Relaxed structures: CaMg2PAs

In CaMg2PAs, every P atom was replaced by Sb or Bi. Each began in the structure of CaMg2PAs, and the atoms and the lattice relaxed within its symmetry.

CaMg2PAs (P3m1), relaxed in LDA (Quantum ESPRESSO):
{"group": "P3m1", "cell": {"a": 4.229, "c": 6.86}, "sites": [["As", "1c", "2/3", "1/3", 0.7506], ["Ca", "1b", "1/3", "2/3", 0.9996], ["Mg", "1a", 0, 0, 0.6259], ["Mg", "1c", "2/3", "1/3", 0.3548], ["P", "1a", 0, 0, 0.2449]]}

CaMg2SbAs (P3m1), relaxed in LDA (Quantum ESPRESSO):
{"group": "P3m1", "cell": {"a": 4.436, "c": 7.154}, "sites": [["As", "1c", "2/3", "1/3", 0.7481], ["Ca", "1b", "1/3", "2/3", 0.9816], ["Mg", "1a", 0, 0, 0.6386], ["Mg", "1c", "2/3", "1/3", 0.3737], ["Sb", "1a", 0, 0, 0.2336]]}
